Relaxed structures: FeCoNiAl

In FeCoNiAl, one Co atom in 8 was replaced by Mn, Ru or Ir. All runs used one cell of 32 atoms, in which the atoms and the lattice relaxed.

FeCoNiAl (F-43m), spin-polarized, relaxed in PBEsol:
{"group": "F-43m", "cell": {"a": 5.651}, "sites": [["Al", "4b", 0, 0, 0.5], ["Co", "4d", 0.25, 0.25, 0.75], ["Fe", "4a", 0, 0, 0], ["Ni", "4c", 0.25, 0.25, 0.25]]}

Mn substituting for Co in FeCoNiAl (F-43m), 1 in 8, spin-polarized, relaxed in PBEsol:
{"group": "F-43m", "cell": {"a": 11.312}, "sites": [["Al", "16e", 0.1243, 0.1243, 0.8757], ["Al", "16e", 0.1248, 0.1248, 0.3752], ["Co", "4c", 0.25, 0.25, 0.25], ["Co", "24f", 0, 0, 0.2497], ["Fe", "16e", 0.1248, 0.1248, 0.6248], ["Fe", "16e", 0.1251, 0.1251, 0.1251], ["Mn", "4d", 0.25, 0.25, 0.75], ["Ni", "4a", 0, 0, 0], ["Ni", "4b", 0, 0, 0.5], ["Ni", "24g", 0, 0.25, 0.75]]}

Mn substituting for Co in FeCoNiAl (F-43m), 1 in 8, spin-polarized, relaxed in r2SCAN:
{"group": "F-43m", "cell": {"a": 11.446}, "sites": [["Al", "16e", 0.1244, 0.1244, 0.8756], ["Al", "16e", 0.1248, 0.1248, 0.3752], ["Co", "4c", 0.25, 0.25, 0.25], ["Co", "24f", 0, 0, 0.249], ["Fe", "16e", 0.1242, 0.1242, 0.6242], ["Fe", "16e", 0.1255, 0.1255, 0.1255], ["Mn", "4d", 0.25, 0.25, 0.75], ["Ni", "4a", 0, 0, 0], ["Ni", "4b", 0, 0, 0.5], ["Ni", "24g", 0.0006, 0.25, 0.25]]}

Ru substituting for Co in FeCoNiAl (F-43m), 1 in 8, spin-polarized, relaxed in PBEsol:
{"group": "F-43m", "cell": {"a": 11.345}, "sites": [["Al", "16e", 0.1229, 0.1229, 0.8771], ["Al", "16e", 0.1255, 0.1255, 0.3745], ["Co", "4c", 0.25, 0.25, 0.25], ["Co", "24f", 0, 0, 0.2505], ["Fe", "16e", 0.1221, 0.1221, 0.6221], ["Fe", "16e", 0.1251, 0.1251, 0.1251], ["Ni", "4a", 0, 0, 0], ["Ni", "4b", 0, 0, 0.5], ["Ni", "24g", 0.0004, 0.25, 0.75], ["Ru", "4d", 0.25, 0.25, 0.75]]}

Ru substituting for Co in FeCoNiAl (F-43m), 1 in 8, spin-polarized, relaxed in r2SCAN:
{"group": "F-43m", "cell": {"a": 11.477}, "sites": [["Al", "16e", 0.1236, 0.1236, 0.8764], ["Al", "16e", 0.1255, 0.1255, 0.3745], ["Co", "4c", 0.25, 0.25, 0.25], ["Co", "24f", 0, 0, 0.25], ["Fe", "16e", 0.1225, 0.1225, 0.6225], ["Fe", "16e", 0.1252, 0.1252, 0.1252], ["Ni", "4a", 0, 0, 0], ["Ni", "4b", 0, 0, 0.5], ["Ni", "24g", 0.0002, 0.25, 0.75], ["Ru", "4d", 0.25, 0.25, 0.75]]}

Ir substituting for Co in FeCoNiAl (F-43m), 1 in 8, spin-polarized, relaxed in PBEsol:
{"group": "F-43m", "cell": {"a": 11.355}, "sites": [["Al", "16e", 0.1224, 0.1224, 0.8776], ["Al", "16e", 0.1257, 0.1257, 0.3743], ["Co", "4c", 0.25, 0.25, 0.25], ["Co", "24f", 0, 0, 0.2504], ["Fe", "16e", 0.1214, 0.1214, 0.6214], ["Fe", "16e", 0.1253, 0.1253, 0.1253], ["Ir", "4d", 0.25, 0.25, 0.75], ["Ni", "4a", 0, 0, 0], ["Ni", "4b", 0, 0, 0.5], ["Ni", "24g", 0.0008, 0.25, 0.75]]}

Ir substituting for Co in FeCoNiAl (F-43m), 1 in 8, spin-polarized, relaxed in r2SCAN (doubtful):
{"group": "F-43m", "cell": {"a": 11.487}, "sites": [["Al", "16e", 0.1231, 0.1231, 0.8769], ["Al", "16e", 0.1256, 0.1256, 0.3744], ["Co", "4c", 0.25, 0.25, 0.25], ["Co", "24f", 0, 0, 0.2501], ["Fe", "16e", 0.1217, 0.1217, 0.6217], ["Fe", "16e", 0.1253, 0.1253, 0.1253], ["Ir", "4d", 0.25, 0.25, 0.75], ["Ni", "4a", 0, 0, 0], ["Ni", "4b", 0, 0, 0.5], ["Ni", "24g", 0.001, 0.25, 0.75]]}
